Relaxed structures: GaAl4N5

In GaAl4N5, every Al atom was replaced by Sc, Y or In. Each began in the structure of GaAl4N5, and the atoms and the lattice relaxed within its symmetry.

GaAl4N5 (Imm2), relaxed in r2SCAN+D3(BJ)-ATM (our DFT code):
{"group": "Imm2", "cell": {"a": 3.102, "b": 15.51, "c": 4.383}, "sites": [["Al", "4d", 0, 0.2008, 0.0001], ["Al", "4d", 0, 0.3988, 0], ["Ga", "2a", 0, 0, 0.9996], ["N", "2b", 0, 0.5, 0.7641], ["N", "4d", 0, 0.1029, 0.7449], ["N", "4d", 0, 0.2999, 0.7481]]}

GaAl4N5 (Imm2), relaxed in mBEEF (VASP):
{"group": "Imm2", "cell": {"a": 3.097, "b": 15.503, "c": 4.386}, "sites": [["Al", "4d", 0, 0.2008, 0.0001], ["Al", "4d", 0, 0.3987, 0], ["Ga", "2a", 0, 0, 0.0001], ["N", "2b", 0, 0.5, 0.2355], ["N", "4d", 0, 0.103, 0.255], ["N", "4d", 0, 0.2999, 0.252]]}

GaSc4N5 (Imm2), relaxed in PBEsol (our DFT code):
{"group": "Imm2", "cell": {"a": 3.373, "b": 16.934, "c": 4.765}, "sites": [["Ga", "2a", 0, 0, 0.9952], ["N", "2b", 0, 0.5, 0.7252], ["N", "4d", 0, 0.0954, 0.7547], ["N", "4d", 0, 0.3002, 0.7584], ["Sc", "4d", 0, 0.1978, 0.0031], ["Sc", "4d", 0, 0.4028, 0.9988]]}

GaSc4N5 (Imm2), relaxed in mBEEF (VASP):
{"group": "Imm2", "cell": {"a": 3.392, "b": 17.058, "c": 4.841}, "sites": [["Ga", "2a", 0, 0, 0.9925], ["N", "2b", 0, 0.5, 0.7231], ["N", "4d", 0, 0.0946, 0.756], ["N", "4d", 0, 0.2999, 0.7591], ["Sc", "4d", 0, 0.1975, 0.0039], ["Sc", "4d", 0, 0.4029, 0.9982]]}

GaY4N5 (Imm2), relaxed in PBEsol (our DFT code):
{"group": "Imm2", "cell": {"a": 3.613, "b": 18.386, "c": 4.941}, "sites": [["Ga", "2a", 0, 0, 0.0146], ["N", "2b", 0, 0.5, 0.3005], ["N", "4d", 0, 0.0901, 0.2358], ["N", "4d", 0, 0.3013, 0.2317], ["Y", "4d", 0, 0.1959, 0.9971], ["Y", "4d", 0, 0.4066, 0.0029]]}

GaY4N5 (Imm2), relaxed in mBEEF (VASP):
{"group": "Imm2", "cell": {"a": 3.644, "b": 18.337, "c": 5.007}, "sites": [["Ga", "2a", 0, 0, 0.986], ["N", "2b", 0, 0.5, 0.7017], ["N", "4d", 0, 0.0898, 0.7629], ["N", "4d", 0, 0.301, 0.7657], ["Y", "4d", 0, 0.1959, 0.0045], ["Y", "4d", 0, 0.4065, 0.998]]}

GaIn4N5 (Imm2), relaxed in mBEEF (VASP):
{"group": "Imm2", "cell": {"a": 3.459, "b": 17.384, "c": 4.908}, "sites": [["Ga", "2a", 0, 0, 0.008], ["In", "4d", 0, 0.1969, 0.9976], ["In", "4d", 0, 0.4044, 0.0017], ["N", "2b", 0, 0.5, 0.2902], ["N", "4d", 0, 0.0918, 0.2372], ["N", "4d", 0, 0.3003, 0.2394]]}
